Relaxed structures: MgVO3

In MgVO3, one V atom in 8 was replaced by Al, Sc or Nb. All runs used one cell of 40 atoms, in which the atoms and the lattice relaxed.

Al substituting for V in MgVO3 (Cmcm), 1 in 8, spin-polarized, relaxed in r2SCAN:
{"group": "Fmm2", "cell": {"a": 10.376, "b": 10.482, "c": 20.197}, "sites": [["Al", "4a", 0, 0, 0.0265], ["Mg", "4a", 0, 0, 0.1996], ["Mg", "4a", 0, 0, 0.7059], ["Mg", "8b", 0.25, 0.25, 0.0317], ["Mg", "8c", 0, 0.248, 0.9561], ["Mg", "8d", 0.2487, 0, 0.282], ["O", "4a", 0, 0, 0.1092], ["O", "4a", 0, 0, 0.6099], ["O", "8b", 0.25, 0.25, 0.1279], ["O", "8c", 0, 0.2488, 0.36], ["O", "8d", 0.2491, 0, 0.8784], ["O", "16e", 0.1249, 0.1308, 0.744], ["O", "16e", 0.1252, 0.1179, 0.9924], ["O", "16e", 0.1252, 0.1315, 0.2445], ["O", "16e", 0.1255, 0.1184, 0.4933], ["V", "4a", 0, 0, 0.5285], ["V", "8b", 0.25, 0.25, 0.2091], ["V", "8c", 0, 0.2491, 0.2787], ["V", "8d", 0.2473, 0, 0.9598]]}

Al substituting for V in MgVO3 (Cmcm), 1 in 8, spin-polarized, relaxed in PBEsol:
{"group": "Fmm2", "cell": {"a": 10.36, "b": 10.471, "c": 20.274}, "sites": [["Al", "4a", 0, 0, 0.0266], ["Mg", "4a", 0, 0, 0.1993], ["Mg", "4a", 0, 0, 0.7047], ["Mg", "8b", 0.25, 0.25, 0.0323], ["Mg", "8c", 0, 0.2473, 0.9555], ["Mg", "8d", 0.2489, 0, 0.2826], ["O", "4a", 0, 0, 0.1093], ["O", "4a", 0, 0, 0.6089], ["O", "8b", 0.25, 0.25, 0.1287], ["O", "8c", 0, 0.2493, 0.3593], ["O", "8d", 0.2494, 0, 0.8786], ["O", "16e", 0.1247, 0.1182, 0.4934], ["O", "16e", 0.1248, 0.1311, 0.7438], ["O", "16e", 0.1252, 0.1319, 0.2446], ["O", "16e", 0.1257, 0.1181, 0.9926], ["V", "4a", 0, 0, 0.5277], ["V", "8b", 0.25, 0.25, 0.2096], ["V", "8c", 0, 0.2494, 0.2782], ["V", "8d", 0.2481, 0, 0.9599]]}

Al substituting for V in MgVO3 (Cmcm), 1 in 8, spin-polarized, relaxed in r2SCAN+rVV10:
{"group": "Fmm2", "cell": {"a": 10.352, "b": 10.455, "c": 20.17}, "sites": [["Al", "4a", 0, 0, 0.0265], ["Mg", "4a", 0, 0, 0.1997], ["Mg", "4a", 0, 0, 0.7059], ["Mg", "8b", 0.25, 0.25, 0.0317], ["Mg", "8c", 0, 0.2481, 0.9561], ["Mg", "8d", 0.2487, 0, 0.2819], ["O", "4a", 0, 0, 0.1093], ["O", "4a", 0, 0, 0.6101], ["O", "8b", 0.25, 0.25, 0.1277], ["O", "8c", 0, 0.2486, 0.3603], ["O", "8d", 0.2492, 0, 0.8782], ["O", "16e", 0.1249, 0.1307, 0.744], ["O", "16e", 0.1252, 0.1181, 0.9924], ["O", "16e", 0.1252, 0.1313, 0.2445], ["O", "16e", 0.1255, 0.1185, 0.4933], ["V", "4a", 0, 0, 0.5286], ["V", "8b", 0.25, 0.25, 0.209], ["V", "8c", 0, 0.2491, 0.2787], ["V", "8d", 0.2473, 0, 0.9598]]}

Sc substituting for V in MgVO3 (Cmcm), 1 in 8, spin-polarized, relaxed in r2SCAN:
{"group": "Fmm2", "cell": {"a": 10.48, "b": 10.529, "c": 20.313}, "sites": [["Mg", "4a", 0, 0, 0.209], ["Mg", "4a", 0, 0, 0.7059], ["Mg", "8b", 0.25, 0.25, 0.0312], ["Mg", "8c", 0, 0.249, 0.4544], ["Mg", "8d", 0.2495, 0, 0.7813], ["O", "4a", 0, 0, 0.1186], ["O", "4a", 0, 0, 0.6104], ["O", "8b", 0.25, 0.25, 0.1278], ["O", "8c", 0, 0.2474, 0.8594], ["O", "8d", 0.2439, 0, 0.378], ["O", "16e", 0.1238, 0.1169, 0.4936], ["O", "16e", 0.1248, 0.1306, 0.7434], ["O", "16e", 0.1262, 0.1328, 0.2463], ["O", "16e", 0.1336, 0.124, 0.9877], ["Sc", "4a", 0, 0, 0.0299], ["V", "4a", 0, 0, 0.5294], ["V", "8b", 0.25, 0.25, 0.209], ["V", "8c", 0, 0.2489, 0.7785], ["V", "8d", 0.2493, 0, 0.4587]]}

Sc substituting for V in MgVO3 (Cmcm), 1 in 8, spin-polarized, relaxed in PBEsol:
{"group": "Fmm2", "cell": {"a": 10.456, "b": 10.526, "c": 20.361}, "sites": [["Mg", "4a", 0, 0, 0.2078], ["Mg", "4a", 0, 0, 0.7049], ["Mg", "8b", 0.25, 0.25, 0.0317], ["Mg", "8c", 0, 0.25, 0.4542], ["Mg", "8d", 0.2495, 0, 0.7821], ["O", "4a", 0, 0, 0.1176], ["O", "4a", 0, 0, 0.6095], ["O", "8b", 0.25, 0.25, 0.1287], ["O", "8c", 0, 0.2476, 0.8587], ["O", "8d", 0.2437, 0, 0.3781], ["O", "16e", 0.123, 0.1169, 0.4941], ["O", "16e", 0.1247, 0.131, 0.7433], ["O", "16e", 0.1262, 0.1332, 0.2462], ["O", "16e", 0.1338, 0.1241, 0.988], ["Sc", "4a", 0, 0, 0.029], ["V", "4a", 0, 0, 0.5286], ["V", "8b", 0.25, 0.25, 0.2096], ["V", "8c", 0, 0.249, 0.778], ["V", "8d", 0.2483, 0, 0.4589]]}

Sc substituting for V in MgVO3 (Cmcm), 1 in 8, spin-polarized, relaxed in r2SCAN+rVV10:
{"group": "Fmm2", "cell": {"a": 10.455, "b": 10.502, "c": 20.283}, "sites": [["Mg", "4a", 0, 0, 0.2091], ["Mg", "4a", 0, 0, 0.706], ["Mg", "8b", 0.25, 0.25, 0.0312], ["Mg", "8c", 0, 0.2489, 0.4545], ["Mg", "8d", 0.2495, 0, 0.7813], ["O", "4a", 0, 0, 0.1186], ["O", "4a", 0, 0, 0.6107], ["O", "8b", 0.25, 0.25, 0.1276], ["O", "8c", 0, 0.2475, 0.8596], ["O", "8d", 0.2433, 0, 0.3778], ["O", "16e", 0.1238, 0.117, 0.4938], ["O", "16e", 0.1248, 0.1305, 0.7434], ["O", "16e", 0.1262, 0.1327, 0.2463], ["O", "16e", 0.1336, 0.1241, 0.9875], ["Sc", "4a", 0, 0, 0.0298], ["V", "4a", 0, 0, 0.5296], ["V", "8b", 0.25, 0.25, 0.2089], ["V", "8c", 0, 0.2489, 0.7786], ["V", "8d", 0.2492, 0, 0.4586]]}

Nb substituting for V in MgVO3 (Cmcm), 1 in 8, spin-polarized, relaxed in r2SCAN:
{"group": "Fmm2", "cell": {"a": 10.508, "b": 10.534, "c": 20.326}, "sites": [["Mg", "4a", 0, 0, 0.2124], ["Mg", "4a", 0, 0, 0.7058], ["Mg", "8b", 0.25, 0.25, 0.0306], ["Mg", "8c", 0, 0.2475, 0.455], ["Mg", "8d", 0.2489, 0, 0.7804], ["Nb", "4a", 0, 0, 0.0319], ["O", "4a", 0, 0, 0.1192], ["O", "4a", 0, 0, 0.6104], ["O", "8b", 0.25, 0.25, 0.1271], ["O", "8c", 0, 0.2461, 0.8597], ["O", "8d", 0.242, 0, 0.3756], ["O", "16e", 0.1237, 0.1186, 0.494], ["O", "16e", 0.1248, 0.1309, 0.7428], ["O", "16e", 0.1258, 0.1327, 0.2451], ["O", "16e", 0.1289, 0.1213, 0.9906], ["V", "4a", 0, 0, 0.5293], ["V", "8b", 0.25, 0.25, 0.2085], ["V", "8c", 0, 0.2482, 0.7786], ["V", "8d", 0.2455, 0, 0.4568]]}

Nb substituting for V in MgVO3 (Cmcm), 1 in 8, spin-polarized, relaxed in PBEsol:
{"group": "Fmm2", "cell": {"a": 10.492, "b": 10.506, "c": 20.395}, "sites": [["Mg", "4a", 0, 0, 0.2113], ["Mg", "4a", 0, 0, 0.7052], ["Mg", "8b", 0.25, 0.25, 0.0315], ["Mg", "8c", 0, 0.247, 0.4543], ["Mg", "8d", 0.2492, 0, 0.7812], ["Nb", "4a", 0, 0, 0.031], ["O", "4a", 0, 0, 0.118], ["O", "4a", 0, 0, 0.61], ["O", "8b", 0.25, 0.25, 0.1276], ["O", "8c", 0, 0.2462, 0.8591], ["O", "8d", 0.241, 0, 0.3761], ["O", "16e", 0.1237, 0.1183, 0.4941], ["O", "16e", 0.1249, 0.1314, 0.7429], ["O", "16e", 0.1257, 0.1331, 0.2449], ["O", "16e", 0.1286, 0.1209, 0.9908], ["V", "4a", 0, 0, 0.5292], ["V", "8b", 0.25, 0.25, 0.2088], ["V", "8c", 0, 0.2484, 0.7783], ["V", "8d", 0.2453, 0, 0.4571]]}

Nb substituting for V in MgVO3 (Cmcm), 1 in 8, spin-polarized, relaxed in r2SCAN+rVV10:
{"group": "Fmm2", "cell": {"a": 10.481, "b": 10.506, "c": 20.295}, "sites": [["Mg", "4a", 0, 0, 0.2125], ["Mg", "4a", 0, 0, 0.7058], ["Mg", "8b", 0.25, 0.25, 0.0306], ["Mg", "8c", 0, 0.2474, 0.455], ["Mg", "8d", 0.2489, 0, 0.7804], ["Nb", "4a", 0, 0, 0.032], ["O", "4a", 0, 0, 0.1194], ["O", "4a", 0, 0, 0.6107], ["O", "8b", 0.25, 0.25, 0.1269], ["O", "8c", 0, 0.2458, 0.8599], ["O", "8d", 0.2414, 0, 0.3754], ["O", "16e", 0.1237, 0.1187, 0.4941], ["O", "16e", 0.1249, 0.1308, 0.7428], ["O", "16e", 0.1258, 0.1326, 0.2451], ["O", "16e", 0.1288, 0.1214, 0.9905], ["V", "4a", 0, 0, 0.5295], ["V", "8b", 0.25, 0.25, 0.2084], ["V", "8c", 0, 0.2482, 0.7787], ["V", "8d", 0.2454, 0, 0.4567]]}
